Computed properties of Sn5Ga3 (R-3m)

This crystal was modelled from In5Ga3 (C2/m; itself made from In by substitution) by replacing In by Sn.

Method
PBEsol: plane-wave DFT (VASP), gave the structure
SevenNet-0: machine-learned potential, relaxed for itself

Computing times, on virtual CPUs of a shared server
Method | k-points | One run
PBEsol (VASP) | 7×7×7 | 3.3 min on 4 CPUs
SevenNet-0 | n/a | under 1 s on 1 CPU
One run is the wall time to compute the 8-atom cell from scratch, at fixed geometry with those k-points, plus any analysis of its bands, orbitals and charges, which differs between methods.

A machine-learned potential finds that this structure, once disturbed, distorts and gains at least 24 meV per atom. The density of states is a broadened average over interpolated bands, and can be 20% or more from the value at the Fermi level itself.

Structure
The crystal is trigonal, R-3m (No. 166, hexagonal axes), with a = 6.468 Å, c = 15.711 Å. Its sites are Ga 9d (0, 1/2, 1/2); Sn 3b (0, 0, 1/2), 9e (0, 1/2, 0), 3a (0, 0, 0).

Properties
Property | Method and value
Formation energy (eV/atom) | PBEsol gives 0.043, SevenNet-0 gives 0.045
Volume per atom (Å³) | PBEsol gives 23.72, SevenNet-0 gives 25.34
Bulk modulus (GPa) | SevenNet-0 gives 44
Density of states at E_F (states/eV per atom) | PBEsol gives 0.43

It has no band gap in PBEsol.

Stability
At 0 K, SevenNet-0 finds it unstable, with imaginary vibration at the zone centre (down to 59i cm⁻¹). In PBEsol it is unstable against its elements.